Relaxed structures: Sc3HfPd4

In Sc3HfPd4, one Hf atom in 4 was replaced by Zr, Nb or W. All runs used one cell of 32 atoms, in which the atoms and the lattice relaxed.

Sc3HfPd4 (R-3m), relaxed in PBEsol:
{"group": "R-3m", "cell": {"a": 4.628, "c": 22.764}, "sites": [["Hf", "3b", 0, 0, 0.5], ["Pd", "6c", 0, 0, 0.1291], ["Pd", "6c", 0, 0, 0.3788], ["Sc", "3a", 0, 0, 0], ["Sc", "6c", 0, 0, 0.2522]]}

Sc3HfPd4 (R-3m), relaxed in r2SCAN+SOC:
{"group": "R-3m", "cell": {"a": 4.661, "c": 23.011}, "sites": [["Hf", "3b", 0, 0, 0.5], ["Pd", "6c", 0, 0, 0.1298], ["Pd", "6c", 0, 0, 0.3805], ["Sc", "3a", 0, 0, 0], ["Sc", "6c", 0, 0, 0.2524]]}

Sc3HfPd4 (R-3m), relaxed in HSE06:
{"group": "R-3m", "cell": {"a": 4.673, "c": 23.072}, "sites": [["Hf", "3b", 0, 0, 0.5], ["Pd", "6c", 0, 0, 0.1297], ["Pd", "6c", 0, 0, 0.3808], ["Sc", "3a", 0, 0, 0], ["Sc", "6c", 0, 0, 0.2522]]}

Zr substituting for Hf in Sc3HfPd4 (R-3m), 1 in 4, relaxed in r2SCAN:
{"group": "R-3m", "cell": {"a": 9.338, "c": 22.986}, "sites": [["Hf", "9e", 0, 0.5, 0], ["Pd", "6c", 0, 0, 0.1214], ["Pd", "6c", 0, 0, 0.3711], ["Pd", "18h", 0.0012, 0.5006, 0.1202], ["Pd", "18h", 0.0038, 0.5019, 0.3704], ["Sc", "3b", 0, 0, 0.5], ["Sc", "6c", 0, 0, 0.2477], ["Sc", "9d", 0, 0.5, 0.5], ["Sc", "18h", 0.0002, 0.5001, 0.7524], ["Zr", "3a", 0, 0, 0]]}

Zr substituting for Hf in Sc3HfPd4 (R-3m), 1 in 4, relaxed in PBEsol:
{"group": "R-3m", "cell": {"a": 9.263, "c": 22.743}, "sites": [["Hf", "9d", 0, 0.5, 0.5], ["Pd", "6c", 0, 0, 0.128], ["Pd", "6c", 0, 0, 0.3772], ["Pd", "18h", 0.0016, 0.5008, 0.6216], ["Pd", "18h", 0.0039, 0.502, 0.8713], ["Sc", "3a", 0, 0, 0], ["Sc", "6c", 0, 0, 0.252], ["Sc", "9e", 0, 0.5, 0], ["Sc", "18h", 0.0005, 0.5003, 0.2521], ["Zr", "3b", 0, 0, 0.5]]}

Zr substituting for Hf in Sc3HfPd4 (R-3m), 1 in 4, relaxed in r2SCAN+SOC:
{"group": "R-3m", "cell": {"a": 9.335, "c": 22.985}, "sites": [["Hf", "9e", 0, 0.5, 0], ["Pd", "6c", 0, 0, 0.1214], ["Pd", "6c", 0, 0, 0.3711], ["Pd", "18h", 0.0012, 0.5006, 0.1202], ["Pd", "18h", 0.004, 0.502, 0.3703], ["Sc", "3b", 0, 0, 0.5], ["Sc", "6c", 0, 0, 0.2478], ["Sc", "9d", 0, 0.5, 0.5], ["Sc", "18h", 0.0001, 0.5001, 0.7524], ["Zr", "3a", 0, 0, 0]]}

Zr substituting for Hf in Sc3HfPd4 (R-3m), 1 in 4, relaxed in HSE06:
{"group": "R-3m", "cell": {"a": 9.356, "c": 23.049}, "sites": [["Hf", "9d", 0, 0.5, 0.5], ["Pd", "6c", 0, 0, 0.1289], ["Pd", "6c", 0, 0, 0.3795], ["Pd", "18h", 0.0009, 0.5004, 0.6197], ["Pd", "18h", 0.0027, 0.5013, 0.8703], ["Sc", "3a", 0, 0, 0], ["Sc", "6c", 0, 0, 0.2521], ["Sc", "9e", 0, 0.5, 0], ["Sc", "18h", 0.0002, 0.5001, 0.2522], ["Zr", "3b", 0, 0, 0.5]]}

Nb substituting for Hf in Sc3HfPd4 (R-3m), 1 in 4, relaxed in r2SCAN:
{"group": "R-3m", "cell": {"a": 9.311, "c": 22.953}, "sites": [["Hf", "9e", 0, 0.5, 0], ["Nb", "3a", 0, 0, 0], ["Pd", "6c", 0, 0, 0.1182], ["Pd", "6c", 0, 0, 0.3707], ["Pd", "18h", 0.0008, 0.5004, 0.1205], ["Pd", "18h", 0.0024, 0.5012, 0.6304], ["Sc", "3b", 0, 0, 0.5], ["Sc", "6c", 0, 0, 0.2476], ["Sc", "9d", 0, 0.5, 0.5], ["Sc", "18h", 0.0013, 0.5006, 0.7521]]}

Nb substituting for Hf in Sc3HfPd4 (R-3m), 1 in 4, relaxed in PBEsol:
{"group": "R-3m", "cell": {"a": 9.237, "c": 22.696}, "sites": [["Hf", "9e", 0, 0.5, 0], ["Nb", "3a", 0, 0, 0], ["Pd", "6c", 0, 0, 0.121], ["Pd", "6c", 0, 0, 0.3721], ["Pd", "18h", 0.0004, 0.5002, 0.6292], ["Pd", "18h", 0.0019, 0.501, 0.122], ["Sc", "3b", 0, 0, 0.5], ["Sc", "6c", 0, 0, 0.2478], ["Sc", "9d", 0, 0.5, 0.5], ["Sc", "18h", 0.0026, 0.5013, 0.7515]]}

Nb substituting for Hf in Sc3HfPd4 (R-3m), 1 in 4, relaxed in r2SCAN+SOC:
{"group": "R-3m", "cell": {"a": 9.308, "c": 22.956}, "sites": [["Hf", "9d", 0, 0.5, 0.5], ["Nb", "3b", 0, 0, 0.5], ["Pd", "6c", 0, 0, 0.1293], ["Pd", "6c", 0, 0, 0.3819], ["Pd", "18h", 0.0008, 0.5004, 0.6204], ["Pd", "18h", 0.0024, 0.5012, 0.1305], ["Sc", "3a", 0, 0, 0], ["Sc", "6c", 0, 0, 0.2524], ["Sc", "9e", 0, 0.5, 0], ["Sc", "18h", 0.0011, 0.5006, 0.2521]]}

Nb substituting for Hf in Sc3HfPd4 (R-3m), 1 in 4, relaxed in HSE06:
{"group": "R-3m", "cell": {"a": 9.325, "c": 23.051}, "sites": [["Hf", "9e", 0, 0.5, 0], ["Nb", "3a", 0, 0, 0], ["Pd", "6c", 0, 0, 0.1164], ["Pd", "6c", 0, 0, 0.3702], ["Pd", "18h", 0.0006, 0.5003, 0.8804], ["Pd", "18h", 0.0056, 0.5028, 0.6309], ["Sc", "3b", 0, 0, 0.5], ["Sc", "6c", 0, 0, 0.2479], ["Sc", "9d", 0, 0.5, 0.5], ["Sc", "18h", 0.0009, 0.5004, 0.7521]]}

W substituting for Hf in Sc3HfPd4 (R-3m), 1 in 4, relaxed in r2SCAN:
{"group": "R-3m", "cell": {"a": 9.3, "c": 22.756}, "sites": [["Hf", "9d", 0, 0.5, 0.5], ["Pd", "6c", 0, 0, 0.1246], ["Pd", "6c", 0, 0, 0.3694], ["Pd", "18h", 0.0091, 0.5045, 0.6232], ["Pd", "18h", 0.0193, 0.5096, 0.8736], ["Sc", "3a", 0, 0, 0], ["Sc", "6c", 0, 0, 0.2513], ["Sc", "9e", 0, 0.5, 0], ["Sc", "18h", 0.0245, 0.5123, 0.2458], ["W", "3b", 0, 0, 0.5]]}

W substituting for Hf in Sc3HfPd4 (R-3m), 1 in 4, relaxed in PBEsol:
{"group": "R-3m", "cell": {"a": 9.218, "c": 22.585}, "sites": [["Hf", "9d", 0, 0.5, 0.5], ["Pd", "6c", 0, 0, 0.1246], ["Pd", "6c", 0, 0, 0.371], ["Pd", "18h", 0.0077, 0.5039, 0.6235], ["Pd", "18h", 0.0144, 0.5072, 0.8733], ["Sc", "3a", 0, 0, 0], ["Sc", "6c", 0, 0, 0.2514], ["Sc", "9e", 0, 0.5, 0], ["Sc", "18h", 0.0206, 0.5103, 0.2469], ["W", "3b", 0, 0, 0.5]]}

W substituting for Hf in Sc3HfPd4 (R-3m), 1 in 4, relaxed in r2SCAN+SOC:
{"group": "R-3m", "cell": {"a": 9.295, "c": 22.771}, "sites": [["Hf", "9d", 0, 0.5, 0.5], ["Pd", "6c", 0, 0, 0.1247], ["Pd", "6c", 0, 0, 0.3697], ["Pd", "18h", 0.0089, 0.5044, 0.6231], ["Pd", "18h", 0.0181, 0.509, 0.8731], ["Sc", "3a", 0, 0, 0], ["Sc", "6c", 0, 0, 0.2512], ["Sc", "9e", 0, 0.5, 0], ["Sc", "18h", 0.0229, 0.5114, 0.2464], ["W", "3b", 0, 0, 0.5]]}

W substituting for Hf in Sc3HfPd4 (R-3m), 1 in 4, relaxed in HSE06:
{"group": "R-3m", "cell": {"a": 9.326, "c": 22.81}, "sites": [["Hf", "9e", 0, 0.5, 0], ["Pd", "6c", 0, 0, 0.1322], ["Pd", "6c", 0, 0, 0.3758], ["Pd", "18h", 0.0098, 0.5049, 0.1232], ["Pd", "18h", 0.0219, 0.511, 0.3734], ["Sc", "3b", 0, 0, 0.5], ["Sc", "6c", 0, 0, 0.2492], ["Sc", "9d", 0, 0.5, 0.5], ["Sc", "18h", 0.0266, 0.5133, 0.7455], ["W", "3a", 0, 0, 0]]}
